Computed properties of MoSn4C5 (P3m1)

MoSn4C5 was modelled from WSi4C5 (P3m1; itself made from SiC by substitution) by replacing Si by Sn, then replacing W by Mo.

How was it computed?
The geometry is from r2SCAN (VASP, 520 eV cutoff) under symmetry constraints. Values from PBEsol (VASP) and the machine-learned potential PET-OMat-S follow a separate relaxation.

Computing times, on virtual CPUs of a shared Intel Xeon server
Method | k-points | One run
r2SCAN (VASP) | 10×10×2 | 3.9 min on 1 CPU
PBEsol (VASP) | 10×10×2 | 2.1 min on 1 CPU
r2SCAN+SOC (VASP) | 10×10×2 | 5.9 min on 6 CPUs
r2SCAN+rVV10 (VASP) | 10×10×2 | 3.7 min on 2 CPUs
HSE06 (VASP) | 10×10×2 | 21 min on 16 CPUs
PET-OMat-S | n/a | under 1 s on 1 CPU
One run is the wall time to compute the 10-atom cell from scratch, at fixed geometry with those k-points, plus any analysis of its bands, orbitals and charges, which differs between methods. HSE06 (VASP) takes its exact exchange from every second k-point along each axis.

The formation energy's elemental references include diamond-cubic C. Optical values are for the mean permittivity over polarisations, from direct transitions, broadened by 0.1 eV or more, and lack excitons, local fields and phonons. They have a k-mesh of their own (14×14×4), which can leave them a few per cent off. In tests on known crystals, the index and extinction at 193 nm were typically 0.1 off, and at times 0.6.

Where are the atoms?
The crystal is trigonal (P3m1). Its primitive cell in extended XYZ format, in Å:
10
Lattice="3.5014 0 0 -1.7507 3.0323 0 0 0 14.5544" pbc="T T T"
C 0 0 13.821
C 1.751 1.011 5.206
C 0 2.022 2.197
C 0 0 7.869
C 0 2.022 10.878
Sn 0 0 11.639
Sn 0 2.022 0.022
Sn 1.751 1.011 2.968
Sn 0 2.022 8.684
Mo 0 0 5.85

What does the calculation predict?
Property | Method and value
Formation energy (eV/atom) | r2SCAN gives 0.752, PBEsol gives 0.814, PET-OMat-S gives 0.791
Volume per atom (Å³) | r2SCAN gives 15.45, PBEsol gives 15.25, PET-OMat-S gives 15.71
Reflectance at 589 nm (%) | r2SCAN gives 28.4, PBEsol gives 32.7
Refractive index at 589 nm | r2SCAN gives 3.04, PBEsol gives 3.39
Extinction coefficient at 193 nm | r2SCAN gives 2.17, PBEsol gives 2.33
Bulk modulus (GPa) | PET-OMat-S gives 132

It has no band gap in r2SCAN, and the states at the Fermi level are mainly Mo d. It has none in HSE06 either.

What is known of its stability?
At 0 K, PET-OMat-S finds no imaginary vibration in a supercell of 40 atoms. In r2SCAN it is unstable against its elements.